Relaxed structures: FeCo2Ge

In FeCo2Ge, one Ge atom in 8 was replaced by Zn or In. All runs used one cell of 32 atoms, in which the atoms and the lattice relaxed.

Zn substituting for Ge in FeCo2Ge (Fm-3m), 1 in 8, spin-polarized, relaxed in r2SCAN:
{"group": "Fm-3m", "cell": {"a": 11.379}, "sites": [["Co", "32f", 0.1245, 0.1245, 0.1245], ["Co", "32f", 0.1264, 0.1264, 0.3736], ["Fe", "8c", 0.25, 0.25, 0.25], ["Fe", "24e", 0, 0, 0.2524], ["Ge", "4a", 0, 0, 0], ["Ge", "24d", 0, 0.25, 0.25], ["Zn", "4b", 0, 0, 0.5]]}

Zn substituting for Ge in FeCo2Ge (Fm-3m), 1 in 8, spin-polarized, relaxed in PBEsol:
{"group": "Fm-3m", "cell": {"a": 11.295}, "sites": [["Co", "32f", 0.1244, 0.1244, 0.1244], ["Co", "32f", 0.1263, 0.1263, 0.3737], ["Fe", "8c", 0.25, 0.25, 0.25], ["Fe", "24e", 0, 0, 0.2529], ["Ge", "4a", 0, 0, 0], ["Ge", "24d", 0, 0.25, 0.25], ["Zn", "4b", 0, 0, 0.5]]}

In substituting for Ge in FeCo2Ge (Fm-3m), 1 in 8, spin-polarized, relaxed in r2SCAN:
{"group": "Fm-3m", "cell": {"a": 11.461}, "sites": [["Co", "32f", 0.1243, 0.1243, 0.1243], ["Co", "32f", 0.1291, 0.1291, 0.3709], ["Fe", "8c", 0.25, 0.25, 0.25], ["Fe", "24e", 0, 0, 0.2495], ["Ge", "4a", 0, 0, 0], ["Ge", "24d", 0, 0.25, 0.25], ["In", "4b", 0, 0, 0.5]]}

In substituting for Ge in FeCo2Ge (Fm-3m), 1 in 8, spin-polarized, relaxed in PBEsol:
{"group": "Fm-3m", "cell": {"a": 11.366}, "sites": [["Co", "32f", 0.1242, 0.1242, 0.1242], ["Co", "32f", 0.1296, 0.1296, 0.3704], ["Fe", "8c", 0.25, 0.25, 0.25], ["Fe", "24e", 0, 0, 0.2499], ["Ge", "4a", 0, 0, 0], ["Ge", "24d", 0, 0.25, 0.25], ["In", "4b", 0, 0, 0.5]]}
